Relaxed structures from a DFT study of Cr on Li's site in LiNbO3 (R3c)

They can include metastable forms and reference structures, such as a clean host or a free molecule. Learned potentials proposed many of the starting structures, and made any amorphous part.

A periodic cell (CrLi15Nb16O48, charge +3, net moment 2 μB), relaxed in DD-RSH-CAM:
80
Lattice="-5.1376 -8.8986 0 -10.2753 0 0 -5.1376 -2.9662 -9.2559" pbc="T T T"
Cr -5.079 -2.955 -9.089
Nb -17.871 -10.345 -8.573
Nb -12.892 -10.316 -8.581
Nb -15.472 -6.034 -8.604
Nb -10.268 -5.927 -8.536
O -9.38 -10.667 -7.795
O -14.861 -4.288 -7.82
O -6.587 -2.792 -7.793
O -12.241 -8.854 -7.683
O -14.424 -7.166 -7.651
O -9.254 -7.214 -7.669
O -11.894 -6.176 -7.673
O -6.773 -6.16 -7.679
O -9.674 -4.404 -7.666
O -11.832 -2.77 -7.683
O -14.417 -10.624 -7.647
O -17.381 -8.878 -7.636
Li -10.282 -8.877 -7.027
Li -12.831 -4.45 -7.02
Li -7.71 -4.451 -7.038
Li -15.399 -8.896 -6.86
Nb -12.835 -7.385 -6.215
Nb -7.734 -7.419 -6.208
Nb -10.26 -2.982 -6.209
Nb -5.149 -2.961 -6.147
O -16.007 -10.345 -5.371
O -13.867 -8.682 -5.378
O -16.38 -7.652 -5.363
O -13.448 -5.868 -5.351
O -10.925 -10.345 -5.329
O -8.744 -8.702 -5.349
O -11.231 -7.644 -5.323
O -8.327 -5.889 -5.315
O -11.283 -4.257 -5.325
O -6.128 -4.278 -5.331
O -13.792 -3.17 -5.344
O -8.644 -3.212 -5.342
Li -12.91 -10.375 -4.714
Li -17.958 -10.34 -4.673
Li -15.378 -5.984 -4.692
Li -10.291 -5.941 -4.697
Nb -15.411 -8.898 -3.926
Nb -10.315 -8.89 -3.902
Nb -7.715 -4.519 -3.924
Nb -12.806 -4.426 -3.917
O -6.77 -9.134 -3.071
O -14.799 -7.369 -3.065
O -9.255 -1.301 -3.072
O -11.911 -9.102 -2.986
O -9.686 -7.364 -3.013
O -6.719 -5.759 -2.991
O -11.821 -5.72 -3.018
O -9.321 -4.695 -3.007
O -4.175 -4.701 -3.011
O -12.226 -2.926 -3.01
O -7.098 -2.941 -3.013
O -4.131 -1.265 -3.016
Li -12.858 -7.382 -2.45
Li -7.716 -7.461 -2.419
Li -10.27 -2.952 -2.43
Li -5.098 -2.977 -2.341
Nb -10.269 -5.947 -1.651
Nb -7.698 -1.615 -1.69
Nb -5.061 -5.906 -1.645
Nb -2.599 -1.433 -1.627
O -8.33 -8.83 -0.753
O -5.959 -7.421 -0.654
O -11.309 -7.238 -0.733
O -13.757 -6.173 -0.749
O -8.634 -6.179 -0.73
O -5.722 -4.458 -0.717
O -10.893 -4.39 -0.731
O -8.73 -2.797 -0.745
O -3.567 -2.73 -0.726
O -6.138 -1.715 -0.714
O -11.157 -1.503 -0.696
O -13.754 -8.937 -0.646
Li -7.66 -4.425 -0.015
Li -2.632 -4.418 -0.042
Li -5.131 -0.066 -0.04
